Relaxed structures from a DFT study of interstitial Pt in Ge (Fd-3m)

They can include metastable forms and reference structures, such as a clean host or a free molecule. Learned potentials proposed many of the starting structures, and made any amorphous part.

A periodic cell (Ge54Pt, charge +2), relaxed in HSE06:
55
Lattice="8.5147 -8.5147 0 8.5147 0 8.5147 0 -8.5147 8.5147" pbc="T T T"
Ge 7.788 -6.383 2.126
Ge 4.962 -3.554 2.123
Ge 2.129 -0.729 2.128
Ge 9.24 -10.649 3.554
Ge 6.385 -7.788 3.552
Ge 3.552 -4.963 3.556
Ge 7.841 -9.189 4.935
Ge 10.681 -6.348 4.921
Ge 4.959 -6.385 4.966
Ge 2.131 -3.558 4.968
Ge 7.778 -3.544 4.955
Ge 4.969 -0.738 4.956
Ge 6.43 -10.603 6.342
Ge 9.262 -7.768 6.346
Ge 9.243 -13.473 6.408
Ge 12.06 -10.643 6.366
Ge 3.559 -7.785 6.409
Ge 6.388 -4.969 6.364
Ge 7.785 -12.073 7.786
Ge 4.955 -9.247 7.785
Ge 10.689 -9.175 7.765
Ge 13.483 -6.389 7.828
Ge 7.855 -6.341 7.764
Ge 4.987 -3.531 7.762
Ge 10.641 -3.549 7.83
Ge 7.766 -0.75 7.847
Ge 2.083 -6.428 7.852
Ge 12.075 -13.476 9.103
Ge 9.208 -10.583 9.1
Ge 6.45 -7.825 9.097
Ge 6.383 -13.474 9.226
Ge 3.555 -10.647 9.228
Ge 12.06 -7.78 9.239
Ge 9.25 -4.973 9.239
Ge 9.187 -16.358 9.259
Ge 14.862 -10.684 9.272
Ge 7.81 -9.22 10.643
Ge 13.485 -9.182 10.638
Ge 7.849 -3.549 10.639
Ge 10.479 -11.956 10.69
Ge 5.063 -6.553 10.68
Ge 10.646 -6.387 10.668
Pt 12.77 -12.774 11.353
Ge 15.063 -13.589 12.021
Ge 6.382 -10.646 12.04
Ge 11.965 -10.479 12.029
Ge 12.058 -16.366 12.071
Ge 9.179 -13.483 12.07
Ge 9.219 -7.813 12.066
Ge 13.47 -12.073 13.605
Ge 10.579 -9.207 13.612
Ge 7.82 -6.45 13.609
Ge 14.854 -16.372 14.944
Ge 12.042 -13.501 14.946
Ge 9.174 -10.691 14.945

A periodic cell (Ge54Pt, charge +1, net moment 1 μB), relaxed in HSE06:
55
Lattice="8.5147 -8.5147 0 8.5147 0 8.5147 0 -8.5147 8.5147" pbc="T T T"
Ge 7.797 -6.405 2.131
Ge 4.962 -3.56 2.139
Ge 2.063 -0.724 2.079
Ge 9.235 -10.655 3.56
Ge 6.4 -7.822 3.567
Ge 3.558 -4.978 3.568
Ge 7.82 -9.24 4.978
Ge 4.982 -6.401 4.97
Ge 10.526 -6.415 5.038
Ge 2.14 -3.557 4.971
Ge 7.797 -3.577 4.975
Ge 4.96 -0.761 4.982
Ge 9.258 -13.489 6.408
Ge 12.071 -10.677 6.41
Ge 3.579 -7.819 6.4
Ge 6.398 -4.999 6.403
Ge 6.476 -10.656 6.459
Ge 9.232 -7.894 6.462
Ge 4.983 -9.244 7.82
Ge 2.154 -6.399 7.799
Ge 7.824 -6.404 7.82
Ge 13.475 -6.38 7.846
Ge 4.98 -3.573 7.802
Ge 10.57 -3.477 7.825
Ge 7.769 -0.673 7.755
Ge 7.856 -12.1 7.866
Ge 10.677 -9.277 7.864
Ge 9.199 -16.309 9.187
Ge 12.093 -13.515 9.208
Ge 3.557 -10.651 9.233
Ge 14.892 -10.617 9.188
Ge 6.484 -7.902 9.229
Ge 9.23 -4.976 9.233
Ge 6.386 -13.495 9.255
Ge 9.285 -10.706 9.298
Ge 12.074 -7.807 9.252
Ge 5.022 -6.45 10.523
Ge 13.498 -9.218 10.644
Ge 7.822 -3.485 10.591
Ge 10.708 -12.132 10.708
Ge 7.86 -9.281 10.706
Ge 10.657 -6.381 10.65
Ge 12.063 -16.465 12.016
Ge 15.046 -13.481 12.013
Ge 9.2 -13.517 12.074
Ge 6.385 -10.679 12.082
Ge 12.094 -10.62 12.072
Ge 9.259 -7.803 12.078
Pt 12.79 -14.206 12.785
Ge 10.67 -9.216 13.487
Ge 7.856 -6.377 13.494
Ge 13.503 -11.944 13.555
Ge 14.86 -16.277 14.859
Ge 9.194 -10.613 14.863
Ge 12.029 -13.447 15.044

A periodic cell (Ge54Pt), relaxed in HSE06:
55
Lattice="8.5147 -8.5147 0 8.5147 0 8.5147 0 -8.5147 8.5147" pbc="T T T"
Ge 7.802 -6.4 2.134
Ge 4.96 -3.56 2.127
Ge 2.08 -0.732 2.063
Ge 9.232 -10.643 3.551
Ge 6.403 -7.824 3.574
Ge 3.556 -4.979 3.565
Ge 7.822 -9.247 4.987
Ge 10.531 -6.468 5.018
Ge 4.98 -6.401 4.976
Ge 2.133 -3.555 4.965
Ge 7.796 -3.579 4.974
Ge 4.949 -0.761 4.968
Ge 9.251 -13.492 6.408
Ge 12.07 -10.676 6.412
Ge 3.576 -7.821 6.413
Ge 6.399 -4.997 6.417
Ge 6.458 -10.645 6.475
Ge 9.214 -7.882 6.477
Ge 7.763 -0.66 7.747
Ge 4.993 -9.236 7.832
Ge 2.154 -6.392 7.803
Ge 7.814 -6.412 7.838
Ge 13.463 -6.375 7.826
Ge 4.974 -3.574 7.808
Ge 10.593 -3.491 7.782
Ge 7.851 -12.096 7.86
Ge 10.667 -9.279 7.859
Ge 9.2 -16.31 9.195
Ge 12.106 -13.526 9.227
Ge 3.547 -10.655 9.221
Ge 14.898 -10.614 9.192
Ge 12.076 -7.809 9.247
Ge 9.243 -4.962 9.214
Ge 6.383 -13.501 9.251
Ge 9.29 -10.717 9.307
Ge 6.464 -7.886 9.264
Ge 5.033 -6.446 10.547
Ge 13.494 -9.221 10.645
Ge 10.652 -6.383 10.638
Ge 7.842 -3.488 10.572
Ge 10.715 -12.142 10.717
Ge 7.858 -9.291 10.697
Ge 15.059 -13.408 12.045
Ge 11.989 -16.467 12.07
Ge 9.208 -13.525 12.099
Ge 6.38 -10.682 12.088
Ge 12.1 -10.626 12.088
Ge 9.255 -7.806 12.078
Pt 12.824 -14.227 12.774
Ge 13.567 -11.947 13.511
Ge 10.67 -9.215 13.481
Ge 7.854 -6.369 13.472
Ge 14.854 -16.268 14.846
Ge 9.189 -10.606 14.869
Ge 12.023 -13.455 15.009

A periodic cell (Ge54Pt, charge +4), relaxed in HSE06:
55
Lattice="8.5147 -8.5147 0 8.5147 0 8.5147 0 -8.5147 8.5147" pbc="T T T"
Ge 7.839 -6.409 2.146
Ge 4.97 -3.56 2.119
Ge 2.069 -0.792 2.118
Ge 6.391 -7.787 3.541
Ge 3.573 -4.97 3.537
Ge 9.184 -10.675 3.558
Ge 7.798 -9.22 4.947
Ge 2.13 -3.575 4.93
Ge 4.873 -0.908 4.886
Ge 4.979 -6.384 4.954
Ge 10.542 -6.39 5.006
Ge 7.829 -3.551 4.986
Ge 9.264 -13.462 6.39
Ge 11.994 -10.7 6.392
Ge 6.401 -10.606 6.385
Ge 3.569 -7.788 6.369
Ge 9.174 -7.829 6.396
Ge 6.384 -4.961 6.351
Ge 7.86 -12.009 7.767
Ge 4.973 -9.205 7.787
Ge 10.663 -9.195 7.785
Ge 2.16 -6.385 7.785
Ge 7.791 -6.371 7.78
Ge 4.982 -3.553 7.77
Ge 10.572 -3.531 7.878
Ge 7.815 -0.758 7.858
Ge 13.381 -6.296 7.999
Ge 9.253 -16.282 9.201
Ge 12.064 -13.455 9.176
Ge 6.508 -13.421 9.21
Ge 3.595 -10.633 9.203
Ge 9.253 -10.612 9.212
Ge 14.848 -10.648 9.22
Ge 6.396 -7.798 9.179
Ge 9.188 -4.999 9.234
Ge 12.016 -7.823 9.278
Ge 10.706 -12.02 10.617
Ge 7.853 -9.159 10.607
Ge 5.014 -6.337 10.564
Ge 7.783 -3.546 10.623
Ge 13.496 -9.204 10.658
Ge 10.642 -6.358 10.663
Ge 12.072 -16.275 11.875
Ge 9.257 -13.409 11.995
Ge 6.488 -10.633 11.979
Ge 14.881 -13.472 12.05
Ge 12.07 -10.602 12.058
Ge 9.262 -7.797 12.058
Ge 13.533 -11.986 13.449
Ge 7.897 -6.297 13.417
Ge 10.668 -9.2 13.487
Pt 12.878 -15.661 14.213
Ge 15.134 -16.284 14.833
Ge 12.099 -13.318 14.883
Ge 9.247 -10.629 14.862

A periodic cell (Ge54Pt, charge +3, net moment 1 μB), relaxed in HSE06:
55
Lattice="8.5147 -8.5147 0 8.5147 0 8.5147 0 -8.5147 8.5147" pbc="T T T"
Ge 7.785 -6.39 2.12
Ge 4.961 -3.556 2.126
Ge 2.124 -0.735 2.119
Ge 9.244 -10.642 3.559
Ge 6.39 -7.782 3.56
Ge 3.552 -4.962 3.553
Ge 7.847 -9.185 4.94
Ge 10.67 -6.363 4.944
Ge 4.959 -6.38 4.963
Ge 2.135 -3.557 4.963
Ge 7.778 -3.546 4.954
Ge 4.969 -0.738 4.953
Ge 9.231 -13.463 6.385
Ge 6.456 -10.584 6.37
Ge 12.057 -10.643 6.362
Ge 3.566 -7.794 6.39
Ge 9.255 -7.779 6.372
Ge 6.389 -4.974 6.36
Ge 7.797 -12.083 7.809
Ge 4.947 -9.238 7.804
Ge 10.697 -9.185 7.78
Ge 2.058 -6.447 7.825
Ge 13.486 -6.39 7.832
Ge 7.851 -6.336 7.774
Ge 4.999 -3.522 7.751
Ge 10.639 -3.544 7.834
Ge 7.774 -0.738 7.822
Ge 12.092 -13.49 9.064
Ge 9.226 -10.58 9.134
Ge 6.464 -7.816 9.124
Ge 6.378 -13.475 9.231
Ge 3.555 -10.652 9.231
Ge 14.873 -10.67 9.25
Ge 12.06 -7.78 9.241
Ge 9.251 -4.971 9.24
Ge 9.182 -16.362 9.254
Ge 13.515 -9.169 10.629
Ge 7.862 -3.519 10.624
Ge 10.482 -12.029 10.689
Ge 7.807 -9.227 10.66
Ge 4.982 -6.556 10.655
Ge 10.652 -6.38 10.666
Pt 12.77 -12.773 11.354
Ge 15.06 -13.518 12.02
Ge 6.377 -10.652 12.043
Ge 9.221 -7.805 12.048
Ge 12.028 -16.379 12.08
Ge 9.166 -13.514 12.085
Ge 12.047 -10.475 12.055
Ge 13.453 -12.058 13.644
Ge 10.564 -9.217 13.584
Ge 7.803 -6.452 13.575
Ge 14.847 -16.361 14.929
Ge 9.178 -10.696 14.935
Ge 12.029 -13.51 14.958

A periodic cell (Ge54Pt, charge +2), relaxed in DD-RSH-CAM:
55
Lattice="8.5147 -8.5147 0 8.5147 0 8.5147 0 -8.5147 8.5147" pbc="T T T"
Ge 7.787 -6.383 2.126
Ge 4.961 -3.554 2.125
Ge 2.129 -0.73 2.129
Ge 9.241 -10.649 3.554
Ge 6.385 -7.788 3.55
Ge 3.552 -4.963 3.554
Ge 7.851 -9.18 4.939
Ge 10.696 -6.332 4.916
Ge 7.775 -3.547 4.947
Ge 4.965 -0.741 4.948
Ge 4.955 -6.387 4.969
Ge 2.129 -3.562 4.971
Ge 6.437 -10.595 6.339
Ge 9.276 -7.754 6.341
Ge 9.241 -13.478 6.409
Ge 12.059 -10.643 6.363
Ge 3.555 -7.787 6.41
Ge 6.388 -4.969 6.36
Ge 7.787 -12.069 7.785
Ge 4.959 -9.244 7.785
Ge 10.696 -9.166 7.766
Ge 13.485 -6.391 7.831
Ge 7.862 -6.334 7.765
Ge 4.976 -3.541 7.763
Ge 10.641 -3.549 7.834
Ge 2.076 -6.436 7.856
Ge 7.753 -0.764 7.853
Ge 12.064 -13.483 9.107
Ge 9.213 -10.576 9.095
Ge 6.454 -7.819 9.093
Ge 6.385 -13.47 9.222
Ge 3.559 -10.645 9.224
Ge 12.063 -7.777 9.246
Ge 9.253 -4.97 9.247
Ge 9.178 -16.367 9.255
Ge 14.848 -10.7 9.277
Ge 7.815 -9.214 10.634
Ge 13.484 -9.189 10.648
Ge 10.485 -11.96 10.673
Ge 5.059 -6.545 10.665
Ge 10.64 -6.392 10.68
Ge 7.842 -3.552 10.65
Pt 12.769 -12.774 11.353
Ge 15.056 -13.585 12.037
Ge 6.388 -10.64 12.029
Ge 11.968 -10.487 12.044
Ge 12.06 -16.358 12.061
Ge 9.186 -13.48 12.059
Ge 9.214 -7.818 12.075
Ge 13.482 -12.067 13.603
Ge 10.575 -9.212 13.617
Ge 7.815 -6.455 13.614
Ge 14.848 -16.381 14.943
Ge 12.053 -13.492 14.946
Ge 9.166 -10.698 14.944

A periodic cell (Ge54Pt, charge +1, net moment 1 μB), relaxed in DD-RSH-CAM:
55
Lattice="8.5147 -8.5147 0 8.5147 0 8.5147 0 -8.5147 8.5147" pbc="T T T"
Ge 7.798 -6.404 2.13
Ge 4.961 -3.559 2.138
Ge 2.059 -0.728 2.07
Ge 9.234 -10.653 3.556
Ge 6.403 -7.825 3.563
Ge 3.558 -4.978 3.567
Ge 7.82 -9.242 4.982
Ge 4.983 -6.403 4.971
Ge 10.528 -6.434 5.04
Ge 2.138 -3.555 4.975
Ge 7.796 -3.58 4.974
Ge 4.95 -0.756 4.977
Ge 9.257 -13.49 6.409
Ge 12.072 -10.675 6.411
Ge 3.58 -7.821 6.401
Ge 6.399 -5 6.404
Ge 6.481 -10.653 6.467
Ge 9.228 -7.899 6.469
Ge 7.758 -0.661 7.74
Ge 4.987 -9.242 7.826
Ge 2.158 -6.397 7.803
Ge 7.821 -6.407 7.827
Ge 13.466 -6.372 7.837
Ge 4.978 -3.577 7.807
Ge 10.564 -3.471 7.82
Ge 7.861 -12.099 7.876
Ge 10.674 -9.282 7.874
Ge 9.194 -16.31 9.177
Ge 6.383 -13.497 9.25
Ge 12.102 -13.522 9.217
Ge 3.555 -10.653 9.227
Ge 14.894 -10.611 9.178
Ge 6.489 -7.908 9.235
Ge 12.076 -7.804 9.247
Ge 9.233 -4.974 9.226
Ge 9.296 -10.717 9.313
Ge 5.032 -6.459 10.532
Ge 13.497 -9.22 10.643
Ge 10.656 -6.38 10.65
Ge 7.826 -3.48 10.583
Ge 10.719 -12.144 10.726
Ge 7.867 -9.287 10.714
Ge 12.043 -16.463 12.015
Ge 15.043 -13.461 12.01
Ge 9.203 -13.528 12.081
Ge 6.382 -10.678 12.084
Ge 12.104 -10.624 12.078
Ge 9.259 -7.799 12.08
Pt 12.791 -14.207 12.785
Ge 10.674 -9.216 13.485
Ge 7.852 -6.365 13.486
Ge 13.522 -11.948 13.556
Ge 14.849 -16.263 14.84
Ge 9.188 -10.606 14.856
Ge 12.017 -13.439 15.036

A periodic cell (Ge54Pt), relaxed in DD-RSH-CAM:
55
Lattice="8.5147 -8.5147 0 8.5147 0 8.5147 0 -8.5147 8.5147" pbc="T T T"
Ge 7.802 -6.4 2.134
Ge 4.96 -3.56 2.127
Ge 2.08 -0.732 2.063
Ge 9.232 -10.643 3.551
Ge 6.403 -7.824 3.574
Ge 3.556 -4.979 3.565
Ge 7.822 -9.247 4.987
Ge 10.531 -6.468 5.018
Ge 4.98 -6.401 4.976
Ge 2.133 -3.555 4.965
Ge 7.796 -3.579 4.974
Ge 4.949 -0.761 4.968
Ge 9.251 -13.492 6.408
Ge 12.07 -10.676 6.412
Ge 3.576 -7.821 6.413
Ge 6.399 -4.997 6.417
Ge 6.458 -10.645 6.475
Ge 9.214 -7.882 6.477
Ge 7.763 -0.66 7.747
Ge 4.993 -9.236 7.832
Ge 2.154 -6.392 7.803
Ge 7.814 -6.412 7.838
Ge 13.463 -6.375 7.826
Ge 4.974 -3.574 7.808
Ge 10.593 -3.491 7.782
Ge 7.851 -12.096 7.86
Ge 10.667 -9.279 7.859
Ge 9.2 -16.31 9.195
Ge 12.106 -13.526 9.227
Ge 3.547 -10.655 9.221
Ge 14.898 -10.614 9.192
Ge 12.076 -7.809 9.247
Ge 9.243 -4.962 9.214
Ge 6.383 -13.501 9.251
Ge 9.29 -10.717 9.307
Ge 6.464 -7.886 9.264
Ge 5.033 -6.446 10.547
Ge 13.494 -9.221 10.645
Ge 10.652 -6.383 10.638
Ge 7.842 -3.488 10.572
Ge 10.715 -12.142 10.717
Ge 7.858 -9.291 10.697
Ge 15.059 -13.408 12.045
Ge 11.989 -16.467 12.07
Ge 9.208 -13.525 12.099
Ge 6.38 -10.682 12.088
Ge 12.1 -10.626 12.088
Ge 9.255 -7.806 12.078
Pt 12.824 -14.227 12.774
Ge 13.567 -11.947 13.511
Ge 10.67 -9.215 13.481
Ge 7.854 -6.369 13.472
Ge 14.854 -16.268 14.846
Ge 9.189 -10.606 14.869
Ge 12.023 -13.455 15.009

A periodic cell (Ge54Pt, charge +4), relaxed in DD-RSH-CAM:
55
Lattice="8.5147 -8.5147 0 8.5147 0 8.5147 0 -8.5147 8.5147" pbc="T T T"
Ge 7.844 -6.405 2.148
Ge 4.983 -3.556 2.12
Ge 2.062 -0.79 2.119
Ge 6.393 -7.785 3.537
Ge 3.578 -4.965 3.531
Ge 9.18 -10.683 3.554
Ge 7.798 -9.222 4.946
Ge 2.134 -3.577 4.932
Ge 4.882 -0.901 4.884
Ge 4.982 -6.384 4.955
Ge 10.546 -6.384 5.005
Ge 7.835 -3.547 4.983
Ge 6.387 -4.957 6.346
Ge 9.261 -13.463 6.388
Ge 12.001 -10.694 6.386
Ge 6.396 -10.605 6.384
Ge 3.565 -7.787 6.365
Ge 9.175 -7.826 6.389
Ge 7.862 -12.005 7.769
Ge 4.968 -9.206 7.79
Ge 10.675 -9.184 7.779
Ge 2.157 -6.388 7.788
Ge 7.793 -6.37 7.779
Ge 4.983 -3.554 7.769
Ge 10.57 -3.533 7.883
Ge 7.803 -0.754 7.862
Ge 13.397 -6.296 7.993
Ge 9.249 -16.289 9.198
Ge 12.066 -13.455 9.174
Ge 6.514 -13.423 9.209
Ge 14.845 -10.652 9.223
Ge 3.593 -10.634 9.207
Ge 9.26 -10.603 9.204
Ge 6.393 -7.794 9.175
Ge 9.184 -5.001 9.239
Ge 12.024 -7.816 9.275
Ge 10.707 -12.017 10.613
Ge 7.855 -9.157 10.601
Ge 5.007 -6.343 10.568
Ge 7.772 -3.557 10.632
Ge 13.494 -9.204 10.66
Ge 10.642 -6.361 10.669
Ge 12.072 -16.29 11.877
Ge 9.265 -13.41 11.996
Ge 6.496 -10.628 11.98
Ge 14.866 -13.484 12.058
Ge 12.068 -10.601 12.058
Ge 9.257 -7.796 12.061
Ge 7.889 -6.299 13.422
Ge 13.528 -11.986 13.452
Ge 10.661 -9.204 13.491
Pt 12.874 -15.654 14.209
Ge 15.126 -16.3 14.824
Ge 12.099 -13.318 14.889
Ge 9.243 -10.628 14.875

A periodic cell (Ge54Pt, charge +3, net moment 1 μB), relaxed in DD-RSH-CAM:
55
Lattice="8.5147 -8.5147 0 8.5147 0 8.5147 0 -8.5147 8.5147" pbc="T T T"
Ge 7.785 -6.391 2.119
Ge 4.963 -3.556 2.128
Ge 2.125 -0.737 2.12
Ge 9.243 -10.642 3.56
Ge 6.388 -7.78 3.56
Ge 3.551 -4.961 3.55
Ge 7.85 -9.179 4.946
Ge 10.682 -6.351 4.939
Ge 7.779 -3.548 4.948
Ge 4.968 -0.738 4.948
Ge 4.954 -6.381 4.967
Ge 2.134 -3.56 4.967
Ge 9.228 -13.467 6.384
Ge 6.459 -10.583 6.369
Ge 12.058 -10.641 6.359
Ge 3.562 -7.795 6.392
Ge 9.264 -7.769 6.367
Ge 6.388 -4.971 6.356
Ge 7.8 -12.08 7.809
Ge 4.951 -9.236 7.802
Ge 10.701 -9.181 7.78
Ge 2.054 -6.449 7.825
Ge 13.486 -6.391 7.835
Ge 7.854 -6.331 7.774
Ge 4.99 -3.529 7.753
Ge 10.64 -3.547 7.838
Ge 7.765 -0.748 7.827
Ge 12.083 -13.496 9.069
Ge 9.231 -10.58 9.13
Ge 6.467 -7.813 9.12
Ge 9.179 -16.368 9.249
Ge 6.38 -13.472 9.227
Ge 3.559 -10.651 9.227
Ge 12.06 -7.779 9.246
Ge 9.25 -4.97 9.247
Ge 14.861 -10.68 9.255
Ge 13.512 -9.175 10.638
Ge 4.985 -6.551 10.645
Ge 7.855 -3.522 10.634
Ge 10.489 -12.024 10.683
Ge 7.813 -9.224 10.651
Ge 10.646 -6.387 10.675
Pt 12.77 -12.773 11.354
Ge 15.053 -13.522 12.027
Ge 6.383 -10.646 12.034
Ge 12.032 -16.372 12.071
Ge 9.173 -13.511 12.075
Ge 12.045 -10.481 12.066
Ge 9.215 -7.808 12.058
Ge 13.461 -12.053 13.639
Ge 10.561 -9.219 13.588
Ge 7.797 -6.452 13.578
Ge 14.843 -16.366 14.929
Ge 9.174 -10.701 14.934
Ge 12.038 -13.503 14.956
